Computed properties of V3Cr3Sn2 (R32)

This crystal was derived from V3Sn (Pm-3n) by making a 1 + 1 superlattice of V and Cr (111) planes.

How was it computed?
We optimised the atoms and lattice with plane-wave r2SCAN in our DFT code, keeping the symmetry. For comparison we relaxed it with the hybrid HSE06 (our DFT code), PBEsol (our DFT code) and the machine-learned potential SevenNet-0.

Computing times, on virtual CPUs of a shared AMD EPYC server
Method | k-points | One run
r2SCAN (our DFT code) | 7×7×7 | 64 s on 1 CPU
r2SCAN (VASP) | 7×7×7 | not given
PBEsol (our DFT code) | 7×7×7 | 40 s on 1 CPU
r2SCAN-L (VASP) | 7×7×7 | not given
r2SCAN+rVV10 (our DFT code) | 7×7×7 | 53 s on 1 CPU
HSE06 (our DFT code) | 7×7×7 | 86 s on 6 CPUs
SevenNet-0 | n/a | under 1 s on 1 CPU
One run is the wall time to compute the 8-atom cell from scratch, at fixed geometry with those k-points, plus any analysis of its bands, orbitals and charges, which differs between methods.

The properties listed below are for a state with no moment on Cr. HSE06 tends to make a metal's bands too wide and its moments too large, so a GGA is often nearer to measurement. The density of states is a broadened average over interpolated bands, and can be 20% or more from the value at the Fermi level itself.

Where are the atoms?
The crystal is trigonal (R32). Its primitive cell in extended XYZ format, in Å:
8
Lattice="0 -3.9475 2.7927 -3.4186 -1.9737 -2.7927 3.4186 -1.9737 -2.7927" pbc="T T T"
Cr 0.87 -6.388 -0.698
Cr 1.679 -1.974 -0.698
Cr -2.549 -3.481 -0.698
V -0.84 -5.403 0.698
V 1.681 -3.947 0.698
V -0.84 -2.492 0.698
Sn 0 -3.947 -5.539
Sn 0 -3.947 -1.442

What does the calculation predict?
Property | Method and value
Formation energy (eV/atom) | r2SCAN gives 0.132, HSE06 gives 0.415, PBEsol gives −0.004, SevenNet-0 gives 0.020
Volume per atom (Å³) | r2SCAN gives 14.13, HSE06 gives 13.88, PBEsol gives 13.89, SevenNet-0 gives 14.35
Bulk modulus (GPa) | SevenNet-0 gives 160
Density of states within 0.4 eV of E_F (states/eV per atom) | r2SCAN gives 0.67, HSE06 gives 0.46, PBEsol gives 0.72

It has no band gap in r2SCAN, and the states at the Fermi level are mainly Cr d and V d. It has none in HSE06 either.

What is known of its stability?
At 0 K, PBEsol finds no imaginary vibration at the zone centre. In r2SCAN it is unstable against its elements.